Relaxed structures: S

Hydrostatic pressure was applied to S. The atoms and the lattice relaxed at each pressure.

S (C2/c), relaxed in HSE06+D3 (VASP):
{"group": "C2/c", "cell": {"a": 5.591, "b": 8.138, "c": 5.389, "beta": 117.94}, "sites": [["S", "8f", 0.1993, 0.1574, 0.842]]}

S (C2/c), relaxed in rev-vdW-DF2 (Quantum ESPRESSO):
{"group": "C2/c", "cell": {"a": 5.378, "b": 7.651, "c": 5.158, "beta": 113.0}, "sites": [["S", "8f", 0.2015, 0.148, 0.8331]]}

S (C2/c), at 1.5 GPa, relaxed in HSE06+D3 (VASP):
{"group": "C2/c", "cell": {"a": 5.298, "b": 7.596, "c": 5.107, "beta": 114.54}, "sites": [["S", "8f", 0.2044, 0.1516, 0.8379]]}

S (C2/c), at 1.5 GPa, relaxed in rev-vdW-DF2 (Quantum ESPRESSO):
{"group": "C2/c", "cell": {"a": 5.189, "b": 7.336, "c": 4.992, "beta": 110.8}, "sites": [["S", "8f", 0.2058, 0.1448, 0.8298]]}

S (C2/c), at 1.5 GPa, relaxed in r2SCAN+D3(BJ) (VASP):
{"group": "C2/c", "cell": {"a": 5.208, "b": 7.317, "c": 5.075, "beta": 112.34}, "sites": [["S", "8f", 0.2042, 0.1473, 0.8334]]}

S (C2/c), at 1.5 GPa, relaxed in LDA (SIESTA):
{"group": "C2/c", "cell": {"a": 5.024, "b": 7.113, "c": 4.772, "beta": 108.49}, "sites": [["S", "8f", 0.2103, 0.141, 0.8259]]}

S (C2/c), at 3 GPa, relaxed in HSE06+D3 (VASP):
{"group": "C2/c", "cell": {"a": 5.158, "b": 7.31, "c": 4.976, "beta": 112.83}, "sites": [["S", "8f", 0.2071, 0.1486, 0.8353]]}

S (C2/c), at 3 GPa, relaxed in rev-vdW-DF2 (Quantum ESPRESSO):
{"group": "C2/c", "cell": {"a": 5.079, "b": 7.133, "c": 4.9, "beta": 109.5}, "sites": [["S", "8f", 0.2085, 0.1429, 0.8275]]}

S (C2/c), at 3 GPa, relaxed in r2SCAN+D3(BJ) (VASP):
{"group": "C2/c", "cell": {"a": 5.101, "b": 7.118, "c": 4.977, "beta": 111.05}, "sites": [["S", "8f", 0.2066, 0.1456, 0.8312]]}

S (C2/c), at 3 GPa, relaxed in LDA (SIESTA):
{"group": "C2/c", "cell": {"a": 4.94, "b": 6.97, "c": 4.707, "beta": 107.48}, "sites": [["S", "8f", 0.2127, 0.1398, 0.8238]]}

S (C2/c), at 6 GPa, relaxed in HSE06+D3 (VASP):
{"group": "C2/c", "cell": {"a": 4.989, "b": 6.952, "c": 4.833, "beta": 110.74}, "sites": [["S", "8f", 0.2108, 0.1454, 0.8315]]}

S (C2/c), at 6 GPa, relaxed in rev-vdW-DF2 (Quantum ESPRESSO):
{"group": "C2/c", "cell": {"a": 4.937, "b": 6.852, "c": 4.784, "beta": 107.77}, "sites": [["S", "8f", 0.2123, 0.1407, 0.8238]]}

S (C2/c), at 6 GPa, relaxed in r2SCAN+D3(BJ) (VASP):
{"group": "C2/c", "cell": {"a": 4.962, "b": 6.848, "c": 4.85, "beta": 109.36}, "sites": [["S", "8f", 0.2099, 0.1433, 0.8279]]}

S (C2/c), at 6 GPa, relaxed in LDA (SIESTA):
{"group": "C2/c", "cell": {"a": 4.826, "b": 6.738, "c": 4.62, "beta": 106.03}, "sites": [["S", "8f", 0.2161, 0.1381, 0.8203]]}
